Crystal record: MoIrCuAl3 (P2/m)

MoIrCuAl3 was derived from RuIrCuAl3 (P2/m; itself made from Al2Cu by substitution) by replacing Ru by Mo.

How was it computed?
PBEsol: plane-wave DFT (our DFT code), gave the structure
SevenNet-0: machine-learned potential, relaxed for itself

Computing times, on virtual CPUs of a shared Intel Xeon server
Method | k-points | One run
PBEsol (our DFT code) | 8×8×7 | 77 s on 1 CPU
r2SCAN (our DFT code) | 8×8×7 | 82 s on 1 CPU
HSE06 (our DFT code) | 7×7×6 | 73 s on 4 CPUs
SevenNet-0 | n/a | under 1 s on 1 CPU
One run is the wall time to compute the 6-atom cell from scratch, at fixed geometry with those k-points, plus any analysis of its bands, orbitals and charges, which differs between methods.

The plasma energy is the unscreened one, from the bands' slopes on the Fermi surface, which was sampled on a fine grid of its own, and not on the k-mesh. It is not the plasmon's energy, which is shifted by transitions between bands. Among metals that have been measured, Drude fits to optical data mostly come within 10% of such values for simple and noble metals. They are up to about 40% lower for transition metals and their compounds, and lower still for strongly correlated ones. The mean over directions is a root mean square. Spin-orbit coupling can matter with Ir: in tests on metals with 5d elements, it lowered the plasma energy by 5% typically and 17% at most. The product ρλ of resistivity and mean free path follows from the Fermi surface alone, which was sampled on a fine grid of its own, and not on the k-mesh. It assumes one mean free path λ for all electrons, and gives neither ρ nor λ by itself. The smaller it is, the less resistivity a thin film's or wire's surfaces add. As a guide to real films it is rough: among metals that have been measured, fits to resistivity against thickness match it for some, and are larger for most, at times tenfold. The mean over directions is a harmonic one. Spin-orbit coupling can matter with Ir: in tests on W and Pt, it raised ρλ by 10 to 25%.

Where are the atoms?
The crystal is monoclinic (P2/m). Its primitive cell in POSCAR format:
MoIrCuAl3
1.0
5.2063 0 -0.4677
0 4.2587 0
-2.2472 0 4.7722
Al Cu Mo Ir
3 1 1 1
Direct
0.1462 0.5 0.3259
0.5 0 0
0.8538 0.5 0.6741
0.5 0 0.5
0 0 0
0 0 0.5

What does the calculation predict?
Property | PBEsol | SevenNet-0
Formation energy (eV/atom) | −0.101 | −0.338
Volume per atom (Å³) | 16.89 | 17.05
Drude plasma energy (mean over directions), in eV | 4.13 | n/a
Resistivity times mean free path, ρλ (mean over directions), in 10⁻¹⁶ Ω m² | 13.8 | n/a

It has no band gap in PBEsol. It has none in HSE06 either.

What is known of its stability?
At 0 K, PBEsol in the program VASP finds no imaginary vibration at the zone centre, though SevenNet-0 finds it unstable, with imaginary vibration in a supercell of 48 atoms (down to 38i cm⁻¹).